Relaxed structures: FeCo3

In FeCo3, every Fe atom was replaced by Mn, Ru or W. Each began in the structure of FeCo3, and the atoms and the lattice relaxed within its symmetry.

FeCo3 (P4/mmm), spin-polarized, unstable to distortion according to a learned potential, relaxed in PBEsol (GPAW):
{"group": "P4/mmm", "cell": {"a": 2.788, "c": 11.177}, "sites": [["Co", "1c", 0.5, 0.5, 0], ["Co", "1d", 0.5, 0.5, 0.5], ["Co", "2g", 0, 0, 0.3777], ["Co", "2h", 0.5, 0.5, 0.2503], ["Fe", "2g", 0, 0, 0.1274]]}

FeCo3 (P4/mmm), spin-polarized, unstable to distortion according to a learned potential, relaxed in r2SCAN (VASP):
{"group": "P4/mmm", "cell": {"a": 2.818, "c": 11.24}, "sites": [["Co", "1c", 0.5, 0.5, 0], ["Co", "1d", 0.5, 0.5, 0.5], ["Co", "2g", 0, 0, 0.3782], ["Co", "2h", 0.5, 0.5, 0.2513], ["Fe", "2g", 0, 0, 0.127]]}

MnCo3 (P4/mmm), spin-polarized, relaxed in PBEsol (GPAW) (doubtful):
{"group": "P4/mmm", "cell": {"a": 2.798, "c": 11.195}, "sites": [["Co", "1c", 0.5, 0.5, 0], ["Co", "1d", 0.5, 0.5, 0.5], ["Co", "2g", 0, 0, 0.3779], ["Co", "2h", 0.5, 0.5, 0.2532], ["Mn", "2g", 0, 0, 0.1261]]}

MnCo3 (P4/mmm), spin-polarized, relaxed in r2SCAN (VASP):
{"group": "P4/mmm", "cell": {"a": 2.836, "c": 11.442}, "sites": [["Co", "1c", 0.5, 0.5, 0], ["Co", "1d", 0.5, 0.5, 0.5], ["Co", "2g", 0, 0, 0.3771], ["Co", "2h", 0.5, 0.5, 0.2614], ["Mn", "2g", 0, 0, 0.1248]]}

WCo3 (P4/mmm), spin-polarized, relaxed in PBEsol (GPAW):
{"group": "P4/mmm", "cell": {"a": 2.615, "c": 13.707}, "sites": [["Co", "1c", 0.5, 0.5, 0], ["Co", "1d", 0.5, 0.5, 0.5], ["Co", "2g", 0, 0, 0.3841], ["Co", "2h", 0.5, 0.5, 0.2698], ["W", "2g", 0, 0, 0.1342]]}

RuCo3 (P4/mmm), held on the lattice of FeCo3, spin-polarized, relaxed in PBEsol (GPAW):
{"group": "P4/mmm", "cell": {"a": 2.788, "c": 11.179}, "sites": [["Co", "1c", 0.5, 0.5, 0], ["Co", "1d", 0.5, 0.5, 0.5], ["Co", "2g", 0, 0, 0.3866], ["Co", "2h", 0.5, 0.5, 0.2718], ["Ru", "2g", 0, 0, 0.1349]]}

RuCo3 (P4/mmm), held on the lattice of FeCo3, spin-polarized, relaxed in r2SCAN (VASP) (doubtful):
{"group": "P4/mmm", "cell": {"a": 2.818, "c": 11.241}, "sites": [["Co", "1c", 0.5, 0.5, 0], ["Co", "1d", 0.5, 0.5, 0.5], ["Co", "2g", 0, 0, 0.3849], ["Co", "2h", 0.5, 0.5, 0.2692], ["Ru", "2g", 0, 0, 0.1357]]}
